Rh7Ni2Zn3C3 (Pmma)

The starting structure is that of Rh7Zn5B3 (Pmma), with the Zn on one of its sites replaced by Ni, and B replaced by C.

Method
VASP relaxed the atoms and the lattice in PBE, with PBE PAW potentials (C, Ni_pv, Zn, Rh_pv), a 520 eV cutoff, Gaussian smearing of 0.1 eV and 3×10×2 k-points along the computed cell's own vectors. The spins are collinear and spin–orbit coupling is left out, so no moment has an orbital part. An atom's moment is the part within a sphere round it, so the atoms' moments needn't add up to the cell's. In a test, such moments on V to Ni lay typically 0.2 to 0.4 μB from measured ordered moments. In a test, a search of spin orders like the one below ended with antiparallel spins for three in four known antiferromagnets, and with parallel ones for seven in eight ferromagnets.

Computing times, on virtual CPUs of a shared server
Method | k-points | Work | Runs | Total CPU time
PBE (VASP) | 3×10×2 | 1 cell of 30 atoms, relaxed | 4 | 7.2 h
A total includes any relaxation, mostly from another method's geometry, and further runs for band edges, spin states, other properties or references, whose cells and meshes can differ.

A machine-learned potential finds that the relaxed structure, once disturbed, distorts and gains about 9 meV per atom or more. The PBE formation energy is against the pure elements, each relaxed by the same method, and has no fitted corrections. In a test on known compounds, such values lay typically 0.05 eV per atom from measured enthalpies, and over 0.18 in one case of ten.

Structure
The crystal is orthorhombic, Pmma (No. 51), with a = 11.092 Å, b = 2.761 Å, c = 11.881 Å. These and the sites are of the conventional cell, and the computed one has 30 atoms.

Element | Site | Position | Spin moment in PBE (μB)
C | 2f | 3/4, 1/2, 0.0364 | 0.00
C | 4j | 0.1165, 1/2, 0.4084 | 0.00
Ni | 4j | 0.5452, 1/2, 0.1354 | 0.55
Zn | 2f | 1/4, 1/2, 0.1887 | 0.00
Zn | 4j | 0.1326, 1/2, 0.6684 | 0.00
Rh | 2c | 0, 0, 1/2 | 0.01
Rh | 2e | 3/4, 0, 0.1701 | 0.10
Rh | 2e | 1/4, 0, 0.4687 | 0.01
Rh | 4i | 0.1257, 0, 0.0367 | 0.14
Rh | 4i | 0.0807, 0, 0.2861 | 0.06

Results
Net spin moment of the 30-atom cell: PBE gives 3.09 μB
Formation energy: PBE gives 0.110 eV/atom
Volume: PBE gives 12.13 Å³ per atom

In PBE the state given has parallel spins, and no gap or one of under 0.1 eV. Its spins started with sizes of 1.5 μB on Ni. The crystal was first relaxed from a start with parallel spins, and two other patterns of signs were then tried at that geometry. The first state is the one given. The nearest other had antiparallel spins that cancel, and lay 8 meV per atom of Ni above it. So small a difference leaves the true order open. The relaxation kept the symmetry of the atoms and their starting spins. Any distortions of under 0.02 Å were then averaged out.

As the formation energy is positive, the crystal is unstable against its elements in this method.